Relaxed structures: GeSi3

The amount of P in GeSi3 was varied, by putting it in place of one Si atom (site 3 of 3) in cells of 72, 32 and 8 atoms. In each cell the atoms and the lattice relaxed.

GeSi3 (P-6m2), relaxed in WC (ABINIT):
{"group": "P-6m2", "cell": {"a": 3.864, "c": 12.765}, "sites": [["Ge", "2g", 0, 0, 0.4037], ["Si", "2g", 0, 0, 0.0928], ["Si", "2h", "1/3", "2/3", 0.154], ["Si", "2h", "1/3", "2/3", 0.3392]]}

GeSi3 (P-6m2), relaxed in LDA (CP2K):
{"group": "P-6m2", "cell": {"a": 3.827, "c": 12.651}, "sites": [["Ge", "2g", 0, 0, 0.4041], ["Si", "2g", 0, 0, 0.0929], ["Si", "2h", "1/3", "2/3", 0.1544], ["Si", "2h", "1/3", "2/3", 0.3398]]}

P substituting for Si (site 3 of 3) in GeSi3 (P-6m2), 1.85% P, relaxed in r2SCAN (VASP):
{"group": "P3m1", "cell": {"a": 11.616, "c": 12.735}, "sites": [["Ge", "3d", 0.2215, 0.1107, 0.5965], ["Ge", "3d", 0.2223, 0.4446, 0.5969], ["Ge", "3d", 0.2225, 0.4451, 0.404], ["Ge", "3d", 0.2246, 0.1123, 0.4027], ["Ge", "3d", 0.5556, 0.1113, 0.597], ["Ge", "3d", 0.5559, 0.1118, 0.404], ["P", "1a", 0, 0, 0.3392], ["Si", "1a", 0, 0, 0.1553], ["Si", "1a", 0, 0, 0.6613], ["Si", "1a", 0, 0, 0.8472], ["Si", "1b", "1/3", "2/3", 0.1533], ["Si", "1b", "1/3", "2/3", 0.3388], ["Si", "1b", "1/3", "2/3", 0.6608], ["Si", "1b", "1/3", "2/3", 0.8461], ["Si", "1c", "2/3", "1/3", 0.1532], ["Si", "1c", "2/3", "1/3", 0.3387], ["Si", "1c", "2/3", "1/3", 0.661], ["Si", "1c", "2/3", "1/3", 0.8464], ["Si", "3d", 0.2216, 0.1108, 0.9083], ["Si", "3d", 0.2223, 0.4445, 0.9066], ["Si", "3d", 0.2223, 0.4447, 0.0924], ["Si", "3d", 0.2226, 0.1113, 0.0951], ["Si", "3d", 0.5555, 0.111, 0.9067], ["Si", "3d", 0.5556, 0.1113, 0.0925], ["Si", "6e", 0, 0.3332, 0.6607], ["Si", "6e", 0.0004, 0.3341, 0.1532], ["Si", "6e", 0.0014, 0.3347, 0.3381], ["Si", "6e", 0.333, 0.0001, 0.8466]]}

P substituting for Si (site 3 of 3) in GeSi3 (P-6m2), 1.85% P, relaxed in PBEsol (GPAW):
{"group": "P3m1", "cell": {"a": 11.633, "c": 12.729}, "sites": [["Ge", "3d", 0.2214, 0.1107, 0.5965], ["Ge", "3d", 0.2223, 0.4446, 0.5971], ["Ge", "3d", 0.2226, 0.4452, 0.404], ["Ge", "3d", 0.2244, 0.1122, 0.4024], ["Ge", "3d", 0.5557, 0.1113, 0.5972], ["Ge", "3d", 0.556, 0.1119, 0.404], ["P", "1a", 0, 0, 0.339], ["Si", "1a", 0, 0, 0.1552], ["Si", "1a", 0, 0, 0.6619], ["Si", "1a", 0, 0, 0.8478], ["Si", "1b", "1/3", "2/3", 0.1527], ["Si", "1b", "1/3", "2/3", 0.3383], ["Si", "1b", "1/3", "2/3", 0.6612], ["Si", "1b", "1/3", "2/3", 0.8465], ["Si", "1c", "2/3", "1/3", 0.1526], ["Si", "1c", "2/3", "1/3", 0.3381], ["Si", "1c", "2/3", "1/3", 0.6615], ["Si", "1c", "2/3", "1/3", 0.8469], ["Si", "3d", 0.2216, 0.1108, 0.9085], ["Si", "3d", 0.2223, 0.4445, 0.9064], ["Si", "3d", 0.2224, 0.4447, 0.0922], ["Si", "3d", 0.2226, 0.1113, 0.0954], ["Si", "3d", 0.5555, 0.111, 0.9065], ["Si", "3d", 0.5557, 0.1113, 0.0924], ["Si", "6e", 0.0005, 0.3343, 0.1526], ["Si", "6e", 0.0016, 0.3349, 0.3377], ["Si", "6e", 0.3329, 0.0001, 0.847], ["Si", "6e", 0.3332, 0, 0.6611]]}

P substituting for Si (site 3 of 3) in GeSi3 (P-6m2), 1.85% P, relaxed in LDA (CP2K):
{"group": "P3m1", "cell": {"a": 11.497, "c": 12.597}, "sites": [["Ge", "3d", 0.2215, 0.1107, 0.5961], ["Ge", "3d", 0.2223, 0.4446, 0.5966], ["Ge", "3d", 0.2226, 0.4451, 0.4044], ["Ge", "3d", 0.2247, 0.1123, 0.4029], ["Ge", "3d", 0.5557, 0.1113, 0.5967], ["Ge", "3d", 0.5559, 0.1119, 0.4044], ["P", "1a", 0, 0, 0.34], ["Si", "1a", 0, 0, 0.1556], ["Si", "1a", 0, 0, 0.6608], ["Si", "1a", 0, 0, 0.8469], ["Si", "1b", "1/3", "2/3", 0.1535], ["Si", "1b", "1/3", "2/3", 0.3393], ["Si", "1b", "1/3", "2/3", 0.6603], ["Si", "1b", "1/3", "2/3", 0.8459], ["Si", "1c", "2/3", "1/3", 0.1534], ["Si", "1c", "2/3", "1/3", 0.3391], ["Si", "1c", "2/3", "1/3", 0.6605], ["Si", "1c", "2/3", "1/3", 0.8462], ["Si", "3d", 0.2216, 0.1108, 0.9083], ["Si", "3d", 0.2223, 0.4445, 0.9064], ["Si", "3d", 0.2224, 0.4447, 0.0924], ["Si", "3d", 0.2226, 0.1113, 0.0954], ["Si", "3d", 0.5555, 0.111, 0.9064], ["Si", "3d", 0.5557, 0.1113, 0.0926], ["Si", "6e", 0, 0.3332, 0.6602], ["Si", "6e", 0.0004, 0.3342, 0.1533], ["Si", "6e", 0.0015, 0.3349, 0.3386], ["Si", "6e", 0.333, 0.0001, 0.8464]]}

P substituting for Si (site 3 of 3) in GeSi3 (P-6m2), 4.17% P, relaxed in r2SCAN (VASP):
{"group": "P3m1", "cell": {"a": 7.743, "c": 12.712}, "sites": [["Ge", "1b", "1/3", "2/3", 0.4048], ["Ge", "1b", "1/3", "2/3", 0.5978], ["Ge", "3d", 0.3328, 0.1664, 0.5962], ["Ge", "3d", 0.3384, 0.1692, 0.4023], ["P", "1a", 0, 0, 0.3391], ["Si", "1a", 0, 0, 0.156], ["Si", "1a", 0, 0, 0.6606], ["Si", "1a", 0, 0, 0.8465], ["Si", "1b", "1/3", "2/3", 0.0919], ["Si", "1b", "1/3", "2/3", 0.9064], ["Si", "3d", 0.0008, 0.5004, 0.1525], ["Si", "3d", 0.0035, 0.5018, 0.3369], ["Si", "3d", 0.332, 0.166, 0.9082], ["Si", "3d", 0.3327, 0.1663, 0.0949], ["Si", "3d", 0.5003, 0.0005, 0.6608], ["Si", "3d", 0.5003, 0.0006, 0.8471]]}

P substituting for Si (site 3 of 3) in GeSi3 (P-6m2), 4.17% P, relaxed in PBEsol (GPAW):
{"group": "P3m1", "cell": {"a": 7.755, "c": 12.705}, "sites": [["Ge", "1b", "1/3", "2/3", 0.4053], ["Ge", "1b", "1/3", "2/3", 0.5985], ["Ge", "3d", 0.3327, 0.1663, 0.5961], ["Ge", "3d", 0.3383, 0.1691, 0.402], ["P", "1a", 0, 0, 0.3393], ["Si", "1a", 0, 0, 0.156], ["Si", "1a", 0, 0, 0.6611], ["Si", "1a", 0, 0, 0.847], ["Si", "1b", "1/3", "2/3", 0.0913], ["Si", "1b", "1/3", "2/3", 0.9058], ["Si", "3d", 0.0012, 0.5006, 0.1516], ["Si", "3d", 0.0044, 0.5022, 0.3361], ["Si", "3d", 0.3318, 0.1659, 0.9084], ["Si", "3d", 0.3324, 0.1662, 0.0952], ["Si", "3d", 0.5004, 0.0009, 0.6614], ["Si", "3d", 0.5005, 0.001, 0.8478]]}

P substituting for Si (site 3 of 3) in GeSi3 (P-6m2), 4.17% P, relaxed in LDA (CP2K):
{"group": "P3m1", "cell": {"a": 7.665, "c": 12.574}, "sites": [["Ge", "1b", "1/3", "2/3", 0.4053], ["Ge", "1b", "1/3", "2/3", 0.5976], ["Ge", "3d", 0.3328, 0.1664, 0.5958], ["Ge", "3d", 0.3386, 0.1693, 0.4025], ["P", "1a", 0, 0, 0.3403], ["Si", "1a", 0, 0, 0.1564], ["Si", "1a", 0, 0, 0.6599], ["Si", "1a", 0, 0, 0.8462], ["Si", "1b", "1/3", "2/3", 0.0918], ["Si", "1b", "1/3", "2/3", 0.906], ["Si", "3d", 0.001, 0.5005, 0.1525], ["Si", "3d", 0.004, 0.502, 0.3372], ["Si", "3d", 0.3318, 0.1659, 0.9082], ["Si", "3d", 0.3326, 0.1663, 0.0952], ["Si", "3d", 0.5003, 0.0006, 0.6604], ["Si", "3d", 0.5004, 0.0009, 0.8471]]}

P substituting for Si (site 3 of 3) in GeSi3 (P-6m2), 16.7% P, spin-polarized, relaxed in r2SCAN (VASP):
8
Lattice="3.9089 0 0 -1.9545 3.3852 0 0 0 12.4506" pbc="T T T"
Si 0 0 1.232
Si 0 2.257 1.926
P 0 2.257 4.196
Ge 0 0 4.952
Ge 0 0 7.42
Si 0 2.257 8.201
Si 0 2.257 10.567
Si 0 0 11.309

P substituting for Si (site 3 of 3) in GeSi3 (P-6m2), 16.7% P, spin-polarized, relaxed in PBEsol (GPAW):
8
Lattice="3.9152 0 0 -1.9576 3.3907 0 0 0 12.4245" pbc="T T T"
Si 0 0 1.232
Si 0 2.26 1.909
P 0 2.26 4.184
Ge 0 0 4.938
Ge 0 0 7.408
Si 0 2.26 8.189
Si 0 2.26 10.554
Si 0 0 11.284

P substituting for Si (site 3 of 3) in GeSi3 (P-6m2), 16.7% P, spin-polarized, relaxed in WC (ABINIT):
8
Lattice="3.9075 0 0 -1.9538 3.384 0 0 0 12.4149" pbc="T T T"
Si 0 0 1.228
Si 0 2.256 1.909
P 0 2.256 4.181
Ge 0 0 4.939
Ge 0 0 7.405
Si 0 2.256 8.181
Si 0 2.256 10.543
Si 0 0 11.273

P substituting for Si (site 3 of 3) in GeSi3 (P-6m2), 16.7% P, spin-polarized, relaxed in LDA (CP2K):
8
Lattice="3.8703 0 0 -1.9351 3.3518 0 0 0 12.2986" pbc="T T T"
Si 0 0 1.22
Si 0 2.235 1.899
P 0 2.235 4.155
Ge 0 0 4.896
Ge 0 0 7.326
Si 0 2.235 8.093
Si 0 2.235 10.437
Si 0 0 11.167
